Computed properties of BiNbO4 (P-4m2)

The starting structure is that of ZrO2 (P4_2/nmc), with Zr replaced by equal parts of Bi and Nb in one ordered arrangement.

We optimised the atoms and lattice with plane-wave PBEsol in our DFT code, keeping the symmetry. We then ran the hybrid HSE06@PBE (GPAW) on the result. For comparison we relaxed it with the machine-learned potential MACE-MPA-0+D3(BJ) and r2SCAN (our DFT code).

Computing times, on virtual CPUs of a shared Intel Xeon (Granite Rapids) server
Method | k-points | One run
PBEsol (our DFT code) | 7×7×5 | 22 s on 1 CPU
r2SCAN (our DFT code) | 7×7×5 | 16 s on 1 CPU
HSE06@PBE (GPAW) | 4×4×3 | not given
MACE-MPA-0+D3(BJ) | n/a | under 1 s on 1 CPU
One run is the wall time to compute the 6-atom cell from scratch, at fixed geometry with those k-points, plus any analysis of its bands, orbitals and charges, which differs between methods.

A machine-learned potential finds that this structure, once disturbed, distorts and gains at least 187 meV per atom. Spin-orbit coupling is left out of the properties listed below, though the crystal holds Bi.

The crystal is tetragonal, P-4m2 (No. 115), with a = 3.575 Å, c = 5.761 Å. Its sites are O 2g (0, 1/2, 0.263), 2g (1/2, 0, 0.153); Nb 1a (0, 0, 0); Bi 1c (1/2, 1/2, 1/2). Nb has 8 O at 1.99 to 2.34 Å; Bi has 8 O at 2.25 to 2.68 Å.

Property | PBEsol | HSE06@PBE | MACE-MPA-0+D3(BJ) | r2SCAN
Band gap (eV) | 0.56 | 2.18 | n/a | 0.74
Formation energy (eV/atom) | −1.942 | n/a | −2.079 | −2.026
Volume per atom (Å³) | 12.27 | n/a | 12.24 | 12.47
Harmonic-mean hole mass (m_e) | 0.75 | n/a | n/a | 0.74
Highest TO phonon at Γ (cm⁻¹) | 578 | n/a | 625 | 591

In PBEsol the gap is indirect; the valence edge is mainly O p; the conduction edge is mainly Nb d.

A sample of this composition has been made, with a cell that fits P-1 (Muktha et al., 2006).

At 0 K, PBEsol finds it unstable, with imaginary vibration at the zone centre (down to 201i cm⁻¹). In PBEsol another structure, of space group P-1, lies 235 meV/atom lower.